Computed properties of RhCo (P-6m2)

The starting structure is that of Co (P-3m1), with 1/2 of the Co replaced by Rh in one ordered arrangement.

Method
PBEsol: plane-wave DFT (our DFT code), gave the structure
MACE-MPA-0: machine-learned potential, relaxed for itself
r2SCAN: meta-GGA DFT (Quantum ESPRESSO), at the PBEsol geometry

Computing times, on virtual CPUs of a shared Intel Xeon (Granite Rapids) server
Method | k-points | One run
PBEsol (our DFT code) | 16×16×9 | 66 s on 1 CPU
r2SCAN (Quantum ESPRESSO) | 16×16×9 | not given
MACE-MPA-0 | n/a | under 1 s on 1 CPU
One run is the wall time to compute the 2-atom cell from scratch, at fixed geometry with those k-points, plus any analysis of its bands, orbitals and charges, which differs between methods.

The density of states is a broadened average over interpolated bands, and can be 20% or more from the value at the Fermi level itself. Bulk RhCo was computed with parallel spins. At its relaxed geometry under PBEsol, the lower of two antiparallel starts ends within 15 meV per magnetic atom, so the true order is left open.

Properties
Property | Method and value
Formation energy (eV/atom) | PBEsol gives 0.068, MACE-MPA-0 gives 0.050
Spin moment per atom (μB) | PBEsol gives 1.19, r2SCAN gives 1.37
Volume per atom (Å³) | PBEsol gives 12.30, MACE-MPA-0 gives 12.89
Bulk modulus (GPa) | PBEsol gives 244, MACE-MPA-0 gives 226
Density of states at E_F (states/eV per atom) | PBEsol gives 1.15, r2SCAN gives 0.71
Shear modulus (GPa) | PBEsol gives 126, MACE-MPA-0 gives 117

It has no band gap in PBEsol, and the states at the Fermi level are mainly Co d and Rh d.

Stability
At 0 K, PBEsol finds no imaginary vibration at the zone centre. In PBEsol it is unstable against its elements.

Structure
data_RhCo
_symmetry_space_group_name_H-M 'P-6m2'
_symmetry_Int_Tables_number 187
_cell_length_a 2.619
_cell_length_b 2.619
_cell_length_c 4.141
_cell_angle_alpha 90
_cell_angle_beta 90
_cell_angle_gamma 120
loop_
_atom_site_label
_atom_site_fract_x
_atom_site_fract_y
_atom_site_fract_z
Co1 0.6667 0.3333 0.5
Rh1 0 0 0